Computed properties of YIn2SbTe6 (Pm)

YIn2SbTe6 was derived from BiIn2SbTe6 (Pm; itself made from Bi2Te3 by substitution) by replacing Bi by Y.

Method
We optimised the atoms and lattice with plane-wave r2SCAN+rVV10 in our DFT code, keeping the symmetry. We then ran the hybrid HSE06 (VASP) on the result. For comparison we relaxed it with rVV10 (our DFT code).

Computing times, on virtual CPUs of a shared AMD EPYC server
Method | k-points | One run
r2SCAN+rVV10 (our DFT code) | 5×7×3 | 95 s on 2 CPUs
rVV10 (our DFT code) | 5×7×3 | 2.2 min on 1 CPU
r2SCAN (our DFT code) | 5×7×3 | 1.9 min on 1 CPU
HSE06 (VASP) | 3×4×2 | not given
One run is the wall time to compute the 10-atom cell from scratch, at fixed geometry with those k-points, plus any analysis of its bands, orbitals and charges, which differs between methods.

Spin-orbit coupling is left out of the properties listed below, though the crystal holds Sb and Te.

Structure
data_YIn2SbTe6
_symmetry_space_group_name_H-M 'Pm'
_symmetry_Int_Tables_number 6
_cell_length_a 7.627
_cell_length_b 4.225
_cell_length_c 10.523
_cell_angle_alpha 90
_cell_angle_beta 101.33
_cell_angle_gamma 90
loop_
_atom_site_label
_atom_site_fract_x
_atom_site_fract_y
_atom_site_fract_z
In1 0.4406 0 0.2086
In2 0.936 0.5 0.1961
Sb1 0.0775 0.5 0.7959
Te1 0.8003 0 0.3393
Te2 0.9681 0 0.0012
Te3 0.2116 0 0.647
Te4 0.2953 0.5 0.3422
Te5 0.4648 0.5 0.9994
Te6 0.7113 0.5 0.6492
Y1 0.5945 0 0.8211

Stability
At 0 K, r2SCAN+rVV10 finds no imaginary vibration at the zone centre, though rVV10 finds almost no stiffness against one strain.

Properties
Property | Method and value
Band gap (eV) | r2SCAN+rVV10 gives 0.40, HSE06 gives 0.62, rVV10 gives 0.13
Formation energy (eV/atom) | r2SCAN+rVV10 gives −0.616, rVV10 gives −0.468
Volume per atom (Å³) | r2SCAN+rVV10 gives 33.25, rVV10 gives 34.32
Harmonic-mean electron mass (m_e) | r2SCAN+rVV10 gives 0.494
Harmonic-mean hole mass (m_e) | r2SCAN+rVV10 gives 0.35

In r2SCAN+rVV10 the gap is indirect; the valence edge is mainly Te p; the conduction edge is mainly Te p and In s.